Computed properties of AcInS2 (P21/m)

AcInS2 was built from AcGaTe2 (P21/m) by replacing Ga by Al, then replacing Al by In, then replacing Te by S.

The geometry is from r2SCAN (our DFT code, 590 eV cutoff) under symmetry constraints. Single-point runs followed with the hybrid HSE06 (VASP). Values from PBEsol (our DFT code) and the machine-learned potential MACE-MPA-0+D3(BJ) follow a separate relaxation.

Computing times, on virtual CPUs of a shared Intel Xeon server
Method | k-points | One run
r2SCAN (our DFT code) | 4×5×3 | 1.8 min on 1 CPU
PBEsol (our DFT code) | 4×5×3 | 85 s on 1 CPU
r2SCAN (our DFT code, second run) | 4×5×3 | 91 s on 1 CPU
MN15-L (VASP) | 4×5×3 | not given
r2SCANh (our DFT code) | 2×3×2 | 2.8 min on 1 CPU
HSE06 (VASP) | 2×3×2 | not given
MACE-MPA-0+D3(BJ) | n/a | under 1 s on 1 CPU
One run is the wall time to compute the 8-atom cell from scratch, at fixed geometry with those k-points, plus any analysis of its bands, orbitals and charges, which differs between methods.

Spin-orbit coupling is left out of the properties listed below, though the crystal holds Ac. The formation energy's elemental references include the S8 molecule.

data_AcInS2
_symmetry_space_group_name_H-M 'P21/m'
_symmetry_Int_Tables_number 11
_cell_length_a 6.065
_cell_length_b 4.494
_cell_length_c 8.211
_cell_angle_alpha 90
_cell_angle_beta 110.16
_cell_angle_gamma 90
loop_
_atom_site_label
_atom_site_fract_x
_atom_site_fract_y
_atom_site_fract_z
In1 0.2048 0.75 0.1873
S1 0.2408 0.25 0.9264
S2 0.2073 0.25 0.4278
Ac1 0.6632 0.25 0.2976

Property | r2SCAN | HSE06 | PBEsol | MACE-MPA-0+D3(BJ)
Band gap (eV) | 1.85 | 2.10 | 1.38 | n/a
Formation energy (eV/atom) | −1.724 | n/a | −1.497 | −1.473
Volume per atom (Å³) | 26.26 | n/a | 25.04 | 24.67
Mean static permittivity | 27.0 | n/a | 27.2 | n/a
Bulk modulus (GPa) | n/a | n/a | 61 | 63
Harmonic-mean hole mass (m_e) | 0.86 | n/a | 1.20 | n/a

In r2SCAN the valence edge is mainly S p and In s; the conduction edge is mainly Ac d and In p.

At 0 K, r2SCAN finds no imaginary vibration at the zone centre.